Relaxed structures: GaAl3P2As2

One point defect at a time was put into GaAl3P2As2: P vacancy; P-on-As antisite. The perfect cell has 32 atoms. Its lattice was held, and the atoms relaxed.

GaAl3P2As2 (Cmm2), relaxed in r2SCAN+rVV10:
{"group": "Cmm2", "cell": {"a": 7.863, "b": 7.864, "c": 5.561}, "sites": [["Al", "2a", 0, 0, 0.4908], ["Al", "4c", 0.25, 0.25, 0.0083], ["As", "4d", 0.2492, 0, 0.7502], ["Ga", "2b", 0, 0.5, 0.4928], ["P", "4e", 0, 0.2503, 0.2497]]}

A neutral P vacancy in GaAl3P2As2 (Cmm2), 32-atom cell, spin-polarized, relaxed in r2SCAN:
31
Lattice="0 7.8803 5.5745 0 -7.8803 5.5745 7.8796 0 -5.5745" pbc="T T T"
As 5.962 0.029 -4.112
Ga 3.932 0.009 -2.77
Al 6.007 1.933 -0.172
Al 5.915 -1.998 -0.044
As 5.936 0.011 1.344
As 5.938 3.903 1.317
As 5.935 -3.947 1.433
As 1.945 3.933 1.433
As 1.917 0.029 1.462
Ga 0 -3.954 2.802
Al 3.929 -3.95 2.8
Ga 3.948 0.009 2.805
Al 3.951 3.93 2.8
Ga 0 3.87 3.015
Al 0 0.073 3.051
P 0 -5.899 4.185
P 3.955 -5.912 4.165
P 0 -2.014 4.186
P 3.945 -1.968 4.172
P 3.924 1.968 4.165
P 3.934 5.912 4.172
Al 1.872 1.933 5.402
Al 1.965 -1.998 5.53
Al 5.931 -1.937 5.54
Al 1.949 5.943 5.54
Al 1.975 -5.901 5.557
Al 5.904 1.979 5.557
As 1.943 0.011 6.919
As 1.941 3.903 6.892
Al 0 0.026 8.397
P 0 -1.903 9.765

A neutral P vacancy in GaAl3P2As2 (Cmm2), 32-atom cell, spin-polarized, relaxed in PBEsol (doubtful):
31
Lattice="0 7.8699 5.5675 0 -7.8699 5.5675 7.87 0 -5.5675" pbc="T T T"
As 5.963 0.033 -4.095
Al 6.035 1.94 -0.218
Al 5.911 -1.996 -0.041
As 5.931 0.027 1.327
As 5.933 3.891 1.307
As 5.945 -3.946 1.451
As 1.907 0.033 1.472
As 1.925 3.924 1.451
Ga 3.923 -7.856 2.8
Al 3.921 -3.947 2.796
Ga 3.947 0.014 2.8
Al 3.949 3.923 2.796
Al 0 0.097 3.073
Ga 0 3.809 3.067
P 0 -5.893 4.179
P 3.951 -5.905 4.161
P 0 -2.008 4.178
P 3.941 -1.963 4.167
P 3.919 1.965 4.161
P 3.929 5.907 4.167
Al 1.835 1.94 5.349
Al 1.959 -1.996 5.526
Al 5.924 -1.932 5.535
Al 1.946 5.938 5.535
Al 1.975 -5.892 5.552
Al 5.895 1.978 5.552
As 1.939 0.027 6.895
As 1.937 3.891 6.875
Al 0 0.021 8.38
Ga 0 3.919 8.36
P 0 -1.916 9.751

A neutral P vacancy in GaAl3P2As2 (Cmm2), 32-atom cell, spin-polarized, relaxed in r2SCAN+rVV10:
31
Lattice="0 7.8641 5.561 0 -7.8641 5.561 7.8633 0 -5.561" pbc="T T T"
As 5.952 0.03 -4.098
Ga 3.921 0.011 -2.764
P 3.951 1.964 -1.404
Al 6.016 1.929 -0.188
Al 5.903 -1.995 -0.042
As 5.925 0.016 1.337
As 5.928 3.891 1.311
As 5.926 -3.94 1.434
As 1.937 3.924 1.434
As 1.911 0.03 1.463
Ga 0 -3.945 2.793
Al 3.918 -3.944 2.792
Ga 3.942 0.011 2.797
Al 3.945 3.92 2.792
Ga 0 3.858 3.017
Al 0 0.081 3.055
P 0 -5.887 4.175
P 0 -2.011 4.176
P 3.937 -1.963 4.161
P 3.912 1.964 4.157
P 3.926 5.901 4.161
Al 1.847 1.929 5.373
Al 1.973 -5.89 5.545
Al 1.96 -1.995 5.519
Al 5.918 -1.933 5.529
Al 5.89 1.974 5.545
Al 1.945 5.932 5.529
As 1.939 0.016 6.898
As 1.935 3.891 6.872
Al 0 0.026 8.374
P 0 -1.9 9.741

A neutral P-on-As antisite in GaAl3P2As2 (Cmm2), 32-atom cell, relaxed in r2SCAN:
32
Lattice="0 7.8803 5.5745 0 -7.8803 5.5745 7.8796 0 -5.5745" pbc="T T T"
Ga 3.945 -0.004 -2.742
Al 7.875 -0.004 -2.731
P 7.872 -5.902 -1.38
P 3.946 -1.976 -1.381
P 7.872 -1.978 -1.38
P 7.872 1.978 -1.403
Al 5.909 -5.862 -0.01
Al 5.909 -2.018 -0.01
Al 5.909 1.964 -0.048
As 5.916 -7.867 1.39
As 1.989 -3.94 1.392
P 5.906 -3.94 1.394
As 1.963 0 1.392
As 5.916 -0.013 1.39
As 5.903 3.94 1.392
Ga 0.007 -3.94 2.83
Al 3.987 -3.94 2.802
Ga 7.835 -3.94 2.793
Ga 3.945 0.004 2.832
Al 7.875 0.004 2.843
Al 3.933 3.94 2.84
P 3.947 -5.904 4.171
P 3.947 -1.977 4.171
P 7.872 -1.978 4.172
P 3.946 1.976 4.194
Al 1.973 -5.906 5.523
Al 1.973 -1.974 5.523
Al 5.909 -1.964 5.527
Al 1.966 1.974 5.523
Al 1.966 5.906 5.523
As 1.964 -3.94 6.967
As 1.963 0 6.967

A neutral P-on-As antisite in GaAl3P2As2 (Cmm2), 32-atom cell, relaxed in PBEsol:
32
Lattice="0 7.8699 5.5675 0 -7.8699 5.5675 7.87 0 -5.5675" pbc="T T T"
Ga 3.941 -0.004 -2.738
Al 7.865 -0.004 -2.723
P 7.861 -5.891 -1.379
P 3.942 -1.971 -1.379
P 7.861 -1.979 -1.379
P 7.862 1.979 -1.403
Al 5.902 1.961 -0.05
Al 5.902 -5.852 -0.011
Al 5.902 -2.018 -0.011
As 5.909 -7.856 1.389
As 1.987 -3.935 1.392
P 5.901 -3.935 1.394
As 1.961 0 1.392
As 5.909 -0.014 1.389
As 5.897 3.935 1.392
Ga 0.007 -3.935 2.827
Al 3.985 -3.935 2.8
Ga 7.824 -3.935 2.789
Ga 3.941 0.004 2.83
Al 7.865 0.004 2.844
Al 3.928 3.935 2.841
P 3.942 -5.898 4.164
P 3.942 -1.972 4.164
P 7.862 -1.979 4.165
P 3.942 1.971 4.188
Al 1.971 -5.898 5.513
Al 1.971 -1.972 5.513
Al 5.902 -1.961 5.517
Al 1.963 1.972 5.514
Al 1.963 5.898 5.514
As 1.96 -3.935 6.96
As 1.961 0 6.96

A neutral P-on-As antisite in GaAl3P2As2 (Cmm2), 32-atom cell, relaxed in r2SCAN+rVV10:
32
Lattice="0 7.8641 5.561 0 -7.8641 5.561 7.8633 0 -5.561" pbc="T T T"
Ga 3.937 -0.004 -2.735
Al 7.859 -0.004 -2.725
P 7.855 -5.889 -1.378
P 3.938 -1.971 -1.378
P 7.855 -1.975 -1.378
P 7.856 1.975 -1.4
Al 5.897 -5.85 -0.01
Al 5.897 -2.014 -0.01
Al 5.897 1.96 -0.048
As 5.903 -7.851 1.388
As 1.984 -3.932 1.39
P 5.895 -3.932 1.391
As 1.96 0 1.39
As 5.903 -0.013 1.388
As 5.892 3.932 1.389
Ga 0.007 -3.932 2.823
Al 3.979 -3.932 2.795
Ga 7.819 -3.932 2.787
Ga 3.937 0.004 2.826
Al 7.859 0.004 2.836
Al 3.925 3.932 2.833
P 3.938 -5.892 4.161
P 3.938 -1.972 4.161
P 7.856 -1.975 4.161
P 3.938 1.971 4.183
Al 1.969 -5.894 5.509
Al 1.969 -1.97 5.509
Al 5.897 -1.96 5.513
Al 1.962 1.97 5.51
Al 1.962 5.894 5.51
As 1.959 -3.932 6.951
As 1.96 0 6.951
